Crystal record: SnMoSTe3 (P3m1)

SnMoSTe3 was modelled from TiMoSTe3 (P3m1; itself made from MoTe2 by substitution) by replacing Ti by Sn.

Method
VASP relaxed the cell in rev-vdW-DF2, with PBE PAW potentials (S, Mo_sv, Sn_d, Te), a 450 eV cutoff, Gaussian smearing of 0.1 eV.

Computing times, on virtual CPUs of a shared server
Method | k-points | One run
rev-vdW-DF2 (VASP) | 12×12×3 | 3.5 min on 1 CPU
r2SCAN+rVV10 (VASP) | 12×12×3 | 10 min on 1 CPU
One run is the wall time to compute the 6-atom cell from scratch, at fixed geometry with those k-points, plus any analysis of its bands, orbitals and charges, which differs between methods.

A machine-learned potential finds that this structure, once disturbed, distorts and gains at least 76 meV per atom. The density of states is a broadened average over interpolated bands, and can be 20% or more from the value at the Fermi level itself. The formation energy's elemental references include the S8 molecule.

Structure
The crystal is trigonal (P3m1). Its primitive cell in JSON:
{"lattice_angstrom": [[0.0, 3.0835, 1.7802], [0.0, -3.0835, 1.7802], [14.3477, 0.0, 0.0]], "species": ["S", "Sn", "Mo", "Te", "Te", "Te"], "fractional": [[0.6667, 0.3333, 0.1046], [0.3333, 0.6667, 0.2142], [0.6667, 0.3333, 0.7594], [0.3333, 0.6667, 0.634], [0.6667, 0.3333, 0.4024], [0.3333, 0.6667, 0.8855]]}

Properties
Property | rev-vdW-DF2
Formation energy (eV/atom) | −0.174
Volume per atom (Å³) | 26.25
Density of states at E_F (states/eV per atom) | 0.39

It has no band gap in rev-vdW-DF2, and the states at the Fermi level are mainly Te p and Mo d.